Relaxed structures: PdNi2Si4

Films of PdNi2Si4 were cut with (11-20) or (10-11) faces. Each has the bulk's composition, and bare surfaces. Indices refer to the conventional cell of the ordered crystal (R-3m). The in-plane lattice was held at the bulk's, and all atoms relaxed.

The (11-20) surface of PdNi2Si4 (R-3m), 9.1 Å film, relaxed in r2SCAN:
35
Lattice="8.4082 -0.0035 0 -1.6003 6.1539 0 0 0 20.3195" pbc="T T F"
Si 2.759 1.424 6.414
Si 4.049 4.727 6.414
Ni 4.727 2.561 6.495
Ni 2.081 3.589 6.495
Si 6.358 0.889 6.619
Si 0.45 5.262 6.619
Pd -0.8 3.077 6.915
Pd 0 0 8.144
Si 4.551 1.272 8.315
Si 1.046 2.367 8.288
Si 5.762 3.783 8.288
Si 2.257 4.878 8.315
Ni 2.434 0.471 8.529
Ni 4.373 5.679 8.529
Si 7.1 0.736 10.16
Si 2.95 1.886 10.16
Ni 5.162 2.461 10.16
Pd -0.8 3.077 10.16
Ni 1.646 3.689 10.16
Si 3.858 4.265 10.16
Si -0.293 5.414 10.16
Ni 2.434 0.471 11.791
Ni 4.373 5.679 11.791
Si 4.551 1.272 12.005
Si 1.046 2.367 12.031
Si 5.762 3.783 12.031
Si 2.257 4.878 12.005
Pd 0 0 12.175
Pd -0.8 3.077 13.405
Si 6.358 0.889 13.7
Si 0.45 5.262 13.7
Ni 4.727 2.561 13.824
Ni 2.081 3.589 13.824
Si 2.759 1.424 13.906
Si 4.049 4.727 13.906

The (11-20) surface of PdNi2Si4 (R-3m), 9.1 Å film, relaxed in PBEsol:
35
Lattice="8.3955 0 0 -1.5953 6.1348 0 0 0 20.3195" pbc="T T F"
Si 2.758 1.414 6.424
Si 4.043 4.72 6.424
Ni 4.728 2.561 6.513
Ni 2.072 3.574 6.513
Si 6.377 0.9 6.643
Si 0.424 5.235 6.643
Pd -0.798 3.067 6.911
Pd 0 0 8.093
Si 4.538 1.265 8.32
Si 1.013 2.357 8.305
Si 5.787 3.778 8.305
Si 2.263 4.87 8.32
Ni 2.416 0.464 8.555
Ni 4.384 5.671 8.555
Si 7.146 0.738 10.16
Si 2.941 1.893 10.16
Ni 5.165 2.44 10.16
Pd -0.798 3.067 10.16
Ni 1.635 3.695 10.16
Si 3.859 4.241 10.16
Si -0.346 5.397 10.16
Ni 2.416 0.464 11.764
Ni 4.384 5.671 11.764
Si 4.538 1.265 11.999
Si 1.013 2.357 12.014
Si 5.787 3.778 12.014
Si 2.263 4.87 11.999
Pd 0 0 12.226
Pd -0.798 3.067 13.408
Si 6.377 0.9 13.676
Si 0.424 5.235 13.676
Ni 4.728 2.561 13.806
Ni 2.072 3.574 13.806
Si 2.758 1.414 13.895
Si 4.043 4.72 13.895

The (10-11) surface of PdNi2Si4 (R-3m), 12.6 Å film, relaxed in r2SCAN:
28
Lattice="8.4082 -0.003 0 -0.8002 3.5829 0 0 0 24.9018" pbc="T T F"
Si 5.988 3.218 6.955
Si 3.062 0.684 7.085
Ni 5.234 1.169 7.412
Pd 7.609 1.699 8.024
Ni 1.696 2.26 8.023
Si 3.866 2.744 8.323
Si 1.028 0.23 8.922
Si 5.853 1.307 9.697
Si 2.152 2.361 10.236
Ni 4.348 2.852 10.572
Pd 6.795 3.398 10.943
Ni 1.638 0.366 11.169
Si 3.847 0.859 11.52
Si 0.133 1.91 12.107
Si 5.078 3.015 12.795
Si 2.164 0.483 13.382
Ni 4.373 0.977 13.733
Pd 6.824 1.524 13.959
Ni 0.862 2.073 14.33
Si 3.059 2.564 14.666
Si 0.158 0.035 15.205
Si 4.983 1.113 15.98
Si 1.345 2.181 16.579
Ni 3.515 2.666 16.879
Pd 6.01 3.223 16.877
Ni 0.777 0.174 17.49
Si 2.949 0.659 17.817
Si 7.631 1.704 17.947

The (10-11) surface of PdNi2Si4 (R-3m), 12.6 Å film, relaxed in PBEsol:
28
Lattice="8.3955 0 0 -0.7977 3.5717 0 0 0 24.9018" pbc="T T F"
Si 5.996 3.214 6.993
Si 3.037 0.678 7.092
Ni 5.212 1.164 7.429
Ni 1.674 2.249 8.04
Pd 7.584 1.694 8.058
Si 3.842 2.733 8.345
Si 0.997 0.223 8.929
Si 5.845 1.305 9.711
Si 2.142 2.353 10.251
Ni 4.345 2.845 10.593
Pd 6.791 3.392 10.88
Ni 1.618 0.361 11.182
Si 3.835 0.856 11.523
Si 0.055 1.887 12.1
Si 5.149 3.025 12.802
Si 2.167 0.484 13.379
Ni 4.384 0.979 13.72
Pd 6.809 1.521 14.022
Ni 0.86 2.067 14.309
Si 3.062 2.559 14.651
Si 0.158 0.035 15.191
Si 5.005 1.118 15.973
Si 1.363 2.179 16.556
Pd 6.016 3.218 16.844
Ni 3.531 2.663 16.862
Ni 0.791 0.177 17.473
Si 2.965 0.662 17.81
Si 7.604 1.698 17.909
